Crystal record: Ti6MoWFe4 (I4/mmm)

This crystal was derived from Ti3MoFe2 (P4/mmm) by replacing 50% of the Mo by W in an ordered pattern.

Method
Structure relaxed by r2SCAN in the program VASP. Relaxed separately: PBEsol (VASP) and the machine-learned potential MACE-MPA-0.

Computing times, on virtual CPUs of a shared Intel Xeon server
Method | k-points | One run
r2SCAN (VASP) | 8×8×8 | not given
r2SCAN (GPAW) | 8×8×8 | 37 min on 8 CPUs
PBEsol (VASP) | 8×8×8 | not given
mBEEF (VASP) | 8×8×8 | not given
MACE-MPA-0 | n/a | under 1 s on 1 CPU
One run is the wall time to compute the 12-atom cell from scratch, at fixed geometry with those k-points, plus any analysis of its bands, orbitals and charges, which differs between methods.

The properties listed below are for a state with no moment on Fe. The density of states is a broadened average over interpolated bands, and can be 20% or more from the value at the Fermi level itself.

Properties
Method | Formation energy (eV/atom) | Volume per atom (Å³) | Bulk modulus (GPa) | Density of states within 0.4 eV of E_F (states/eV per atom)
r2SCAN | −0.112 | 13.80 | n/a | 0.61
PBEsol | −0.289 | 13.43 | n/a | 0.71
MACE-MPA-0 | −0.232 | 14.05 | 181 | n/a

It has no band gap in r2SCAN.

Stability
At 0 K, MACE-MPA-0 finds no imaginary vibration in a supercell of 48 atoms.

Structure
data_Ti6MoWFe4
_symmetry_space_group_name_H-M 'I4/mmm'
_symmetry_Int_Tables_number 139
_cell_length_a 4.23
_cell_length_b 4.23
_cell_length_c 18.506
_cell_angle_alpha 90
_cell_angle_beta 90
_cell_angle_gamma 90
loop_
_atom_site_label
_atom_site_fract_x
_atom_site_fract_y
_atom_site_fract_z
Ti1 0 0.5 0.25
Ti2 0 0.5 0.0919
Fe1 0 0 0.3288
Fe2 0 0 0.1716
W1 0 0 0.5
Mo1 0 0 0